Tetragonal NbCoGa2 from first principles

NbCoGa2 was built from VCoGa2 (P4/mmm) by replacing V by Nb.

How was it computed?
The geometry is from r2SCAN (our DFT code, 500 eV cutoff) under symmetry constraints. Values from the hybrid HSE06 (our DFT code) and PBEsol (our DFT code) follow a separate relaxation.

Computing times, on virtual CPUs of a shared Intel Xeon server
Method | k-points | One run
r2SCAN (our DFT code) | 14×14×6 | 1.8 min on 2 CPUs
r2SCAN (VASP) | 14×14×6 | not given
PBEsol (our DFT code) | 14×14×6 | 1.9 min on 1 CPU
OFR2 (VASP) | 14×14×6 | not given
r2SCAN+rVV10 (our DFT code) | 14×14×6 | 62 s on 2 CPUs
HSE06 (our DFT code) | 11×11×5 | 92 s on 6 CPUs
HISS (our DFT code) | 11×11×5 | 90 s on 6 CPUs
PBEsol+DMFT (w2dynamics) | 20×20×10 | not given
One run is the wall time to compute the 4-atom cell from scratch, at fixed geometry with those k-points, plus any analysis of its bands, orbitals and charges, which differs between methods. DMFT's k-points and times are for primitive cells, which can have fewer atoms, and one run covers its bands and all the iterations of its loop.

r2SCAN tends to overstate a metal's moments. HSE06 tends to make a metal's bands too wide and its moments too large, so a GGA is often nearer to measurement. The density of states is a broadened average over interpolated bands, and can be 20% or more from the value at the Fermi level itself. The spins were started parallel, and another order may lie lower.

Where are the atoms?
data_NbCoGa2
_symmetry_space_group_name_H-M 'P4/mmm'
_symmetry_Int_Tables_number 123
_cell_length_a 2.891
_cell_length_b 2.891
_cell_length_c 6.678
_cell_angle_alpha 90
_cell_angle_beta 90
_cell_angle_gamma 90
loop_
_atom_site_label
_atom_site_fract_x
_atom_site_fract_y
_atom_site_fract_z
Nb1 0 0 0
Co1 0 0 0.5
Ga1 0.5 0.5 0.2932

What is known of its stability?
At 0 K, r2SCAN finds no imaginary vibration at the zone centre.

What does the calculation predict?
Property | Method and value
Formation energy (eV/atom) | r2SCAN gives −0.260, HSE06 gives −0.294, PBEsol gives −0.311
Spin moment per atom (μB) | r2SCAN gives 0.17, HSE06 gives 0.27, PBEsol gives 0.08
Volume per atom (Å³) | r2SCAN gives 13.96, HSE06 gives 14.20, PBEsol gives 13.69
Bulk modulus (GPa) | HSE06 gives 150, PBEsol gives 177
Density of states at E_F (states/eV per atom) | r2SCAN gives 0.38, HSE06 gives 0.30, PBEsol gives 0.49
Shear modulus (GPa) | HSE06 gives 81, PBEsol gives 77

It has no band gap in r2SCAN, and the states at the Fermi level are mainly Nb d and Co d. It has none in HSE06 or HISS either. RPA@PBEsol in the program VASP has no result, as its orbitals don't keep the cell's spin state. Dynamical mean-field theory (PBEsol+DMFT in w2dynamics; U = 7.3 eV and J = 0.88 eV on Co d; U = 3 eV and J = 0.48 eV on Nb d) describes the paramagnet at 600 K. Such results depend on U and J. The paramagnet is a Fermi liquid. It has a mass enhancement of 1.5 and no large unscreened d moment.